Monoclinic CuFeZr2F11 from first principles

The starting structure is that of AgPdZr2F11 (C2/m), with Pd replaced by Fe, and Ag replaced by Cu.

VASP relaxed the atoms and the lattice in PBE+U, with PBE PAW potentials (F, Fe_pv, Cu, Zr_sv), a 520 eV cutoff, Gaussian smearing of 0.05 eV, U = 5.3 eV on Fe d and 4×4×3 k-points along the computed cell's own vectors. r2SCAN was run once at that geometry, with no U, from the same starting spins. The spins are collinear and spin–orbit coupling is left out, so no moment has an orbital part. An atom's moment is the part within a sphere round it, so the atoms' moments needn't add up to the cell's. In a test, such moments on V to Ni lay typically 0.2 to 0.4 μB from measured ordered moments.

Computing times, on virtual CPUs of a shared server
Method | k-points | Work | Runs | Total CPU time
PBE+U (VASP) | 4×4×3 | 1 cell of 15 atoms, relaxed | 3 | 67 min
r2SCAN (VASP) | 4×4×3 | 1 cell of 15 atoms, fixed geometry | 1 | 60 min
A total includes any relaxation, mostly from another method's geometry, and further runs for band edges, spin states, other properties or references, whose cells and meshes can differ.

The PBE+U formation energy is against the pure elements, each relaxed by the same method but with no U on Fe. It includes the fitted corrections of Wang et al. (2021) that the Materials Project uses: −0.462 eV for each F and −2.256 eV for each Fe. In a test on known compounds, such values lay typically 0.05 eV per atom from measured enthalpies, and over 0.18 in one case of ten. It doesn't show whether the crystal is stable against other compounds.

Net spin moment of the 15-atom cell: PBE+U gives 4.00 μB, r2SCAN gives 3.99 μB
Formation energy: PBE+U gives −3.413 eV/atom
Volume: PBE+U gives 14.79 Å³ per atom

In PBE+U the state given has parallel spins, and a gap at the computed k-points. Its spins started with sizes of 5 μB on Fe and 1 μB on Cu. The crystal was relaxed from a start with parallel spins. No other order was tried, so the true one is left open. The relaxation kept the symmetry of the atoms and their starting spins. Any distortions of under 0.02 Å were then averaged out.

The crystal is monoclinic, C2/m (No. 12), with a = 9.092 Å, b = 6.946 Å, c = 7.879 Å, β = 116.9°. These and the sites are of the conventional cell, and the computed one has 15 atoms.

Element | Site | Position | Spin moment in PBE+U (μB) | Spin moment in r2SCAN (μB)
F | 8j | 0.0023, 0.2140, 0.6934 | 0.02 | 0.03
F | 2d | 0, 1/2, 1/2 | 0.00 | 0.00
F | 4g | 0, 0.3327, 0 | 0.00 | 0.00
F | 4i | 0.2580, 0, 0.6428 | 0.01 | 0.02
F | 4i | 0.2459, 0, 0.0982 | 0.00 | 0.00
Fe | 2c | 0, 0, 1/2 | 3.80 | 3.73
Cu | 2a | 0, 0, 0 | 0.00 | 0.00
Zr | 4i | 0.4935, 0, 0.2305 | 0.01 | 0.01